Relaxed structures: Zn3MoN4

In Zn3MoN4, one Zn atom in 12 (site 2 of 2) was replaced by Ga, In or Hg. All runs used one cell of 32 atoms, in which the atoms and the lattice relaxed.

Zn3MoN4 (Pmn21), relaxed in vdW-DF3-opt1 (Quantum ESPRESSO):
{"group": "Pmn2_1", "cell": {"a": 6.481, "b": 5.607, "c": 5.305}, "sites": [["Mo", "2a", 0, 0.8299, 0.5007], ["N", "2a", 0, 0.1441, 0.6178], ["N", "2a", 0, 0.8291, 0.1508], ["N", "4b", 0.2378, 0.6728, 0.617], ["Zn", "2a", 0, 0.1669, 0.9994], ["Zn", "4b", 0.2487, 0.3321, 0.4982]]}

Zn3MoN4 (Pmn21), relaxed in r2SCAN+D3(BJ)-ATM (our DFT code):
{"group": "Pmn2_1", "cell": {"a": 6.484, "b": 5.609, "c": 5.284}, "sites": [["Mo", "2a", 0, 0.8299, 0.5005], ["N", "2a", 0, 0.1434, 0.6168], ["N", "2a", 0, 0.829, 0.1504], ["N", "4b", 0.2371, 0.6733, 0.6163], ["Zn", "2a", 0, 0.1671, 0.0003], ["Zn", "4b", 0.2486, 0.3323, 0.4993]]}

Zn3MoN4 (Pmn21), relaxed in r2SCAN0 (our DFT code):
{"group": "Pmn2_1", "cell": {"a": 6.491, "b": 5.615, "c": 5.271}, "sites": [["Mo", "2a", 0, 0.8299, 0.5002], ["N", "2a", 0, 0.1401, 0.615], ["N", "2a", 0, 0.8284, 0.153], ["N", "4b", 0.2347, 0.6748, 0.6147], ["Zn", "2a", 0, 0.1662, 0.0013], ["Zn", "4b", 0.2483, 0.3322, 0.5001]]}

Ga substituting for Zn (site 2 of 2) in Zn3MoN4 (Pmn21), 1 in 12, spin-polarized, relaxed in r2SCAN (our DFT code):
32
Lattice="0.0032 5.6226 5.2947 -0.0079 -5.6198 5.2919 6.5041 0.0078 5.2904" pbc="T T T"
N 0.004 -4.643 4.496
N 1.72 -1.826 4.669
N 3.246 0.816 4.683
Zn 1.636 -3.742 5.3
Zn 0.004 -0.94 5.29
Mo 3.25 -0.948 5.289
Zn 1.623 1.874 5.288
Zn 0.004 4.685 5.282
N 3.253 4.669 7.145
N 3.195 -0.993 7.197
N 1.543 -3.716 7.346
N 0.049 -0.861 7.345
N 6.5 -0.8 7.302
N 1.53 1.839 7.318
N 4.953 1.83 7.326
Zn 3.247 -4.684 7.939
Ga 1.619 -1.865 7.933
Zn 4.889 -1.858 7.942
Zn 3.247 0.945 7.942
Mo 0.001 0.96 7.941
Mo 6.495 0.957 7.939
Zn 1.62 3.76 7.934
Zn 4.878 3.755 7.939
N 6.491 0.959 9.794
N 1.696 -1.835 9.888
N 4.796 -1.823 9.977
N 3.247 0.823 9.975
N 4.793 3.799 9.975
Zn 4.862 -3.747 10.588
Mo 3.257 -0.941 10.573
Zn 4.871 1.881 10.586
N 4.967 1.833 12.621

Ga substituting for Zn (site 2 of 2) in Zn3MoN4 (Pmn21), 1 in 12, spin-polarized, relaxed in PBEsol (our DFT code):
32
Lattice="0.0025 5.5951 5.2845 -0.0089 -5.5932 5.2824 6.4735 0.0076 5.2796" pbc="T T T"
N 0.003 -4.62 4.493
N 1.707 -1.82 4.659
N 3.231 0.819 4.668
Zn 1.628 -3.727 5.291
Zn 0.003 -0.934 5.284
Mo 3.236 -0.943 5.277
Zn 1.615 1.863 5.283
Zn 0.003 4.666 5.273
N 3.236 4.645 7.133
N 3.185 -0.985 7.181
N 1.538 -3.706 7.326
N 0.042 -0.86 7.325
N 6.47 -0.803 7.284
N 1.528 1.833 7.301
N 4.924 1.823 7.311
Zn 3.232 -4.665 7.927
Ga 1.61 -1.857 7.919
Zn 4.866 -1.849 7.93
Zn 3.229 0.938 7.928
Mo -0.002 0.956 7.925
Mo 6.463 0.951 7.922
Zn 1.611 3.741 7.924
Zn 4.855 3.739 7.927
N 6.459 0.954 9.776
N 1.683 -1.829 9.875
N 3.234 0.822 9.949
N 4.777 -1.815 9.953
N 4.776 3.778 9.951
Zn 4.84 -3.73 10.572
Mo 3.239 -0.938 10.555
Zn 4.847 1.872 10.571
N 4.933 1.828 12.593

Ga substituting for Zn (site 2 of 2) in Zn3MoN4 (Pmn21), 1 in 12, spin-polarized, relaxed in r2SCAN+D3(BJ)-ATM (our DFT code):
32
Lattice="0.0032 5.6093 5.2821 -0.0081 -5.6065 5.2792 6.4886 0.0079 5.2777" pbc="T T T"
N 0.004 -4.633 4.488
N 1.714 -1.823 4.657
N 3.238 0.816 4.671
Zn 1.631 -3.734 5.287
Zn 0.004 -0.939 5.278
Mo 3.242 -0.946 5.276
Zn 1.619 1.87 5.276
Zn 0.005 4.672 5.269
N 3.245 4.658 7.13
N 3.189 -0.989 7.182
N 1.541 -3.707 7.327
N 0.048 -0.86 7.326
N 6.484 -0.801 7.283
N 1.528 1.836 7.3
N 4.939 1.826 7.308
Zn 3.238 -4.672 7.92
Ga 1.615 -1.861 7.913
Zn 4.878 -1.854 7.924
Zn 3.239 0.944 7.923
Mo 0 0.958 7.922
Mo 6.479 0.955 7.919
Zn 4.866 3.746 7.92
Zn 1.616 3.751 7.915
N 6.476 0.956 9.774
N 1.69 -1.832 9.864
N 4.784 3.789 9.95
N 4.787 -1.82 9.952
N 3.24 0.823 9.95
Mo 3.249 -0.939 10.548
Zn 4.851 -3.738 10.563
Zn 4.859 1.877 10.561
N 4.953 1.83 12.59

In substituting for Zn (site 2 of 2) in Zn3MoN4 (Pmn21), 1 in 12, relaxed in r2SCAN (our DFT code):
32
Lattice="0.0054 5.6721 5.3346 -0.0067 -5.6683 5.3306 6.5372 0.0089 5.3318" pbc="T T T"
N 1.727 -1.846 4.743
N 3.267 0.836 4.693
Zn 1.636 -3.804 5.284
Mo 3.294 -0.938 5.284
Zn 1.638 1.857 5.371
N 3.346 -0.903 7.168
N 3.275 4.705 7.228
N 1.552 -3.912 7.334
N 6.534 -0.829 7.393
N 1.549 1.853 7.4
N 5.008 1.858 7.371
Zn 3.292 -4.744 7.993
In 1.628 -1.885 7.982
Zn 4.923 -1.872 8.019
Mo 6.522 0.935 7.998
Zn 3.293 0.989 8.007
Zn 1.635 3.784 8.019
Zn 4.891 3.778 7.998
N 6.517 -4.699 9.85
N 6.536 0.982 9.858
N 3.278 0.81 10.048
N 4.833 3.826 10.03
N 1.704 -1.851 10.134
N 4.796 -1.842 10.054
Zn 6.522 -0.927 10.619
Zn 4.888 -3.776 10.666
Mo 3.279 -0.945 10.7
Zn 4.899 1.902 10.661
Zn 6.513 4.75 10.697
N 6.455 -0.76 12.666
N 4.979 1.892 12.706
Mo 6.514 1.013 13.326

In substituting for Zn (site 2 of 2) in Zn3MoN4 (Pmn21), 1 in 12, relaxed in PBEsol (our DFT code):
32
Lattice="0.006 5.6442 5.3237 -0.0068 -5.641 5.3203 6.5055 0.009 5.3215" pbc="T T T"
N 1.713 -1.84 4.731
N 3.251 0.839 4.678
Zn 1.625 -3.786 5.276
Mo 3.279 -0.933 5.269
Zn 1.63 1.845 5.364
N 3.336 -0.894 7.149
N 3.261 4.683 7.218
N 1.549 -3.898 7.314
N 6.503 -0.833 7.375
N 1.55 1.847 7.382
N 4.979 1.852 7.351
Zn 3.279 -4.721 7.979
In 1.622 -1.875 7.971
Zn 4.898 -1.862 8.009
Mo 6.49 0.929 7.982
Zn 3.278 0.984 7.996
Zn 1.629 3.766 8.007
Zn 4.868 3.759 7.986
N 6.484 -4.679 9.833
N 6.505 0.978 9.841
N 4.777 -1.837 10.032
N 3.262 0.811 10.023
N 4.817 3.803 10.006
N 1.691 -1.845 10.121
Zn 4.865 -3.759 10.648
Zn 6.491 -0.922 10.6
Zn 4.876 1.891 10.643
Mo 3.263 -0.941 10.68
Zn 6.48 4.729 10.68
N 6.418 -0.757 12.634
N 4.95 1.887 12.676
Mo 6.483 1.01 13.298

In substituting for Zn (site 2 of 2) in Zn3MoN4 (Pmn21), 1 in 12, relaxed in r2SCAN+D3(BJ)-ATM (our DFT code):
32
Lattice="0.0051 5.6581 5.3214 -0.0067 -5.6543 5.3174 6.5216 0.0087 5.3184" pbc="T T T"
N 1.721 -1.842 4.731
N 3.259 0.837 4.681
Zn 1.632 -3.795 5.27
Mo 3.286 -0.935 5.27
Zn 1.634 1.852 5.358
N 3.339 -0.899 7.153
N 3.266 4.695 7.213
N 1.551 -3.901 7.314
N 6.52 -0.83 7.374
N 1.548 1.85 7.381
N 4.994 1.854 7.352
Zn 3.284 -4.731 7.973
In 1.624 -1.88 7.962
Zn 4.912 -1.867 7.999
Mo 6.506 0.932 7.977
Zn 3.285 0.989 7.988
Zn 1.631 3.774 8
Zn 4.878 3.768 7.979
N 6.501 -4.689 9.829
N 6.519 0.98 9.835
N 4.786 -1.84 10.028
N 3.271 0.81 10.022
N 4.823 3.815 10.004
N 1.697 -1.847 10.109
Zn 4.877 -3.767 10.639
Zn 6.505 -0.926 10.592
Zn 4.888 1.897 10.635
Mo 3.271 -0.943 10.674
Zn 6.497 4.737 10.671
N 6.438 -0.761 12.633
N 4.964 1.888 12.673
Mo 6.498 1.01 13.292

In substituting for Zn (site 2 of 2) in Zn3MoN4 (Pmn21), 1 in 12, relaxed in HSE06 (our DFT code):
32
Lattice="0.002 5.687 5.3414 -0.0102 -5.6854 5.3398 6.5526 0.0079 5.3355" pbc="T T T"
N 3.271 0.814 4.706
N 1.749 -1.842 4.755
Zn 1.639 -3.814 5.294
Mo 3.301 -0.944 5.296
Zn 1.643 1.862 5.373
N 3.338 -0.92 7.168
N 3.277 4.711 7.214
N 1.535 -3.922 7.359
N 6.544 -0.811 7.405
N 1.531 1.846 7.414
N 5.033 1.851 7.388
Zn 3.296 -4.767 8
In 1.624 -1.89 7.99
Zn 4.932 -1.876 8.025
Mo 6.537 0.94 8.009
Zn 3.297 0.978 8.014
Zn 1.632 3.795 8.024
Zn 4.9 3.791 8.003
N 6.531 -4.707 9.845
N 6.548 0.987 9.852
N 4.824 3.846 10.049
N 1.72 -1.849 10.141
N 4.789 -1.838 10.075
N 3.276 0.793 10.07
Zn 6.537 -0.924 10.631
Zn 4.894 -3.789 10.676
Mo 3.28 -0.951 10.71
Zn 4.906 1.904 10.67
Zn 6.529 4.767 10.703
N 6.474 -0.753 12.694
N 5.005 1.883 12.731
Mo 6.526 1.011 13.344

Hg substituting for Zn (site 2 of 2) in Zn3MoN4 (Pmn21), 1 in 12, relaxed in r2SCAN (our DFT code):
32
Lattice="0.007 5.6724 5.3575 0.0074 -5.6624 5.3469 6.5339 0.0048 5.361" pbc="T T T"
N 0.02 0.994 4.527
N 1.723 -1.848 4.741
N 3.268 0.827 4.698
Zn 1.643 -3.798 5.286
Mo 3.291 -0.94 5.307
Zn 1.649 1.841 5.41
N 3.412 -0.858 7.136
N 1.572 -3.991 7.308
N 3.295 4.705 7.263
N 1.566 1.849 7.437
N 5.018 1.862 7.395
N 6.525 -0.825 7.451
Zn 3.312 -4.73 8.017
Mo 6.535 0.944 8.03
Zn 3.301 0.981 8.046
Zn 1.64 3.787 8.047
Zn 4.911 3.771 8.04
Hg 1.616 -1.901 8.094
Zn 4.91 -1.87 8.062
N 6.516 -4.715 9.881
N 4.795 -1.851 10.094
N 3.292 0.803 10.086
N 4.829 3.826 10.062
N 1.712 -1.846 10.317
Zn 4.896 -3.776 10.71
Zn 6.53 -0.929 10.652
Zn 4.906 1.903 10.711
Mo 3.289 -0.946 10.761
Zn 6.493 4.752 10.773
N 6.396 -0.692 12.666
N 4.992 1.915 12.757
Mo 6.519 1.008 13.38

Hg substituting for Zn (site 2 of 2) in Zn3MoN4 (Pmn21), 1 in 12, relaxed in PBEsol (our DFT code):
32
Lattice="0.007 5.6409 5.3452 0.0073 -5.6319 5.3356 6.5012 0.0043 5.3492" pbc="T T T"
N 0.019 0.988 4.521
N 1.707 -1.843 4.726
N 3.251 0.828 4.683
Zn 1.633 -3.778 5.279
Mo 3.272 -0.937 5.293
Zn 1.64 1.827 5.401
N 3.394 -0.855 7.123
N 3.277 4.68 7.248
N 1.57 -3.956 7.292
N 6.495 -0.826 7.429
N 1.566 1.841 7.418
N 4.985 1.854 7.374
Zn 3.295 -4.703 8.002
Zn 4.887 -1.86 8.048
Mo 6.502 0.942 8.012
Zn 3.286 0.974 8.033
Zn 4.887 3.75 8.026
Zn 1.633 3.766 8.033
Hg 1.613 -1.879 8.083
N 6.484 -4.692 9.863
N 4.81 3.799 10.037
N 4.777 -1.847 10.068
N 3.275 0.805 10.059
N 1.696 -1.842 10.289
Zn 6.496 -0.925 10.63
Zn 4.871 -3.759 10.69
Mo 3.272 -0.942 10.734
Zn 4.882 1.889 10.692
Zn 6.458 4.725 10.752
N 6.366 -0.701 12.633
N 4.964 1.904 12.725
Mo 6.49 0.999 13.35

Hg substituting for Zn (site 2 of 2) in Zn3MoN4 (Pmn21), 1 in 12, relaxed in vdW-DF3-opt1 (Quantum ESPRESSO):
32
Lattice="0.007 5.6554 5.3669 0.008 -5.6454 5.3562 6.5163 0.0044 5.3708" pbc="T T T"
N 0.02 0.991 4.536
N 1.711 -1.847 4.745
N 3.259 0.832 4.7
Zn 1.637 -3.787 5.299
Mo 3.28 -0.938 5.312
Zn 1.643 1.829 5.427
N 3.407 -0.852 7.146
N 1.576 -3.975 7.314
N 3.286 4.692 7.276
N 1.572 1.846 7.447
N 4.999 1.86 7.401
N 6.509 -0.829 7.459
Zn 3.306 -4.714 8.035
Mo 6.518 0.944 8.044
Hg 1.616 -1.888 8.12
Zn 4.896 -1.864 8.083
Zn 3.295 0.98 8.067
Zn 1.638 3.776 8.068
Zn 4.898 3.758 8.06
N 6.498 -4.705 9.899
N 4.787 -1.851 10.107
N 3.284 0.807 10.098
N 4.821 3.809 10.075
N 1.699 -1.846 10.339
Zn 4.883 -3.767 10.734
Zn 6.511 -0.929 10.673
Zn 4.894 1.895 10.737
Mo 3.28 -0.943 10.778
Zn 6.47 4.738 10.799
N 6.375 -0.696 12.679
N 4.975 1.913 12.774
Mo 6.504 1.005 13.403

Hg substituting for Zn (site 2 of 2) in Zn3MoN4 (Pmn21), 1 in 12, relaxed in r2SCAN+D3(BJ)-ATM (our DFT code):
32
Lattice="0.0071 5.6584 5.3453 0.0078 -5.648 5.3342 6.5182 0.0048 5.3489" pbc="T T T"
N 0.02 0.992 4.519
N 1.717 -1.845 4.729
N 3.26 0.828 4.686
Zn 1.639 -3.788 5.272
Mo 3.282 -0.937 5.294
Zn 1.646 1.836 5.398
N 3.403 -0.854 7.121
N 3.287 4.694 7.25
N 1.571 -3.98 7.289
N 6.509 -0.826 7.434
N 1.565 1.845 7.42
N 5.004 1.859 7.377
Zn 3.305 -4.717 7.999
Zn 4.897 -1.865 8.044
Mo 6.52 0.942 8.012
Zn 3.294 0.98 8.028
Zn 1.636 3.777 8.029
Zn 4.9 3.761 8.022
Hg 1.613 -1.896 8.077
N 6.501 -4.704 9.86
N 4.82 3.815 10.039
N 4.785 -1.848 10.07
N 3.285 0.804 10.061
N 1.706 -1.842 10.295
Zn 6.514 -0.928 10.627
Zn 4.884 -3.767 10.685
Mo 3.281 -0.943 10.736
Zn 4.895 1.898 10.687
Zn 6.476 4.74 10.75
N 6.381 -0.693 12.635
N 4.979 1.912 12.726
Mo 6.504 1.006 13.349

Hg substituting for Zn (site 2 of 2) in Zn3MoN4 (Pmn21), 1 in 12, relaxed in HSE06 (our DFT code):
32
Lattice="0.0064 5.6894 5.3605 0.0068 -5.6807 5.3513 6.552 0.0041 5.3639" pbc="T T T"
N 0.019 1 4.515
N 3.277 0.805 4.712
N 1.744 -1.846 4.75
Zn 1.65 -3.81 5.292
Mo 3.298 -0.946 5.316
Zn 1.655 1.85 5.409
N 3.408 -0.876 7.132
N 3.303 4.715 7.246
N 1.559 -3.996 7.331
N 1.553 1.847 7.448
N 5.044 1.857 7.411
N 6.542 -0.806 7.462
Zn 3.318 -4.755 8.02
Mo 6.553 0.95 8.037
Zn 3.307 0.973 8.047
Zn 1.642 3.801 8.049
Zn 4.924 3.786 8.042
Hg 1.616 -1.905 8.088
Zn 4.927 -1.876 8.063
N 6.535 -4.725 9.872
N 4.794 -1.849 10.11
N 3.298 0.784 10.102
N 4.825 3.845 10.078
N 1.733 -1.845 10.308
Zn 4.907 -3.791 10.715
Zn 6.549 -0.925 10.658
Zn 4.917 1.905 10.716
Mo 3.296 -0.953 10.763
Zn 6.516 4.771 10.772
N 6.426 -0.684 12.692
N 5.022 1.908 12.776
Mo 6.539 1.009 13.39

Hg substituting for Zn (site 2 of 2) in Zn3MoN4 (Pmn21), 1 in 12, relaxed in r2SCAN0 (our DFT code):
32
Lattice="0.0068 5.6634 5.3303 0.0072 -5.6535 5.3198 6.5229 0.0047 5.3336" pbc="T T T"
N 0.02 0.996 4.493
N 1.734 -1.838 4.722
N 3.263 0.808 4.684
Zn 1.643 -3.791 5.258
Mo 3.284 -0.94 5.285
Zn 1.648 1.843 5.378
N 3.394 -0.867 7.095
N 3.289 4.696 7.212
N 1.555 -3.98 7.285
N 6.513 -0.807 7.421
N 1.549 1.839 7.406
N 5.021 1.851 7.367
Zn 3.305 -4.727 7.973
Hg 1.609 -1.9 8.043
Zn 4.903 -1.867 8.016
Mo 6.524 0.944 7.991
Zn 3.294 0.974 8
Zn 1.636 3.782 8.001
Zn 4.903 3.767 7.995
N 6.506 -4.704 9.82
N 3.285 0.786 10.043
N 4.808 3.828 10.02
N 4.775 -1.84 10.051
N 1.723 -1.835 10.254
Zn 6.52 -0.923 10.596
Zn 4.886 -3.771 10.652
Mo 3.282 -0.946 10.704
Zn 4.896 1.899 10.653
Zn 6.487 4.746 10.712
N 6.397 -0.683 12.617
N 4.997 1.903 12.701
Mo 6.509 1.005 13.313
